Relaxed structures: GaAlP2

Superlattices of GaAlP2 and GaAlAs2 were built with (001) interfaces. Each has n planes of P and then n of As, and n was varied. Each stands free: its atoms and lattice relaxed, so the two kinds of layer share one in-plane lattice. The two pure crystals are given unstrained, in the same structure.

GaAlAsP (Pmm2), 1 + 1 superlattice, relaxed in PBEsol (VASP):
{"group": "Pmm2", "cell": {"a": 3.933, "b": 3.935, "c": 5.56}, "sites": [["Al", "1d", 0.5, 0.5, 0.4909], ["As", "1b", 0, 0.5, 0.7503], ["Ga", "1a", 0, 0, 0.0088], ["P", "1c", 0.5, 0, 0.25]]}

GaAlAsP (P-4m2), 2 + 2 superlattice, relaxed in PBEsol (VASP):
{"group": "P-4m2", "cell": {"a": 3.936, "c": 11.112}, "sites": [["Al", "2f", 0.5, 0.5, 0.2409], ["As", "2g", 0, 0.5, 0.3707], ["Ga", "1a", 0, 0, 0], ["Ga", "1d", 0, 0, 0.5], ["P", "2g", 0, 0.5, 0.8795]]}

GaAlAsP (Pmm2), 3 + 3 superlattice, relaxed in PBEsol (VASP):
{"group": "Pmm2", "cell": {"a": 3.935, "b": 3.936, "c": 16.668}, "sites": [["Al", "1d", 0.5, 0.5, 0.1573], ["Al", "1d", 0.5, 0.5, 0.5031], ["Al", "1d", 0.5, 0.5, 0.8365], ["As", "1b", 0, 0.5, 0.2439], ["As", "1b", 0, 0.5, 0.5897], ["As", "1c", 0.5, 0, 0.4165], ["Ga", "1a", 0, 0, 0.3301], ["Ga", "1a", 0, 0, 0.6762], ["Ga", "1a", 0, 0, 0.9967], ["P", "1b", 0, 0.5, 0.9165], ["P", "1c", 0.5, 0, 0.0771], ["P", "1c", 0.5, 0, 0.7564]]}

GaAlAsP (P-4m2), 4 + 4 superlattice, relaxed in PBEsol (VASP):
{"group": "P-4m2", "cell": {"a": 3.936, "c": 22.223}, "sites": [["Al", "1b", 0.5, 0.5, 0], ["Al", "1c", 0.5, 0.5, 0.5], ["Al", "2f", 0.5, 0.5, 0.2593], ["As", "2g", 0, 0.5, 0.065], ["As", "2g", 0, 0.5, 0.8056], ["Ga", "2e", 0, 0, 0.1298], ["Ga", "2e", 0, 0, 0.3798], ["P", "2g", 0, 0.5, 0.3195], ["P", "2g", 0, 0.5, 0.5601]]}
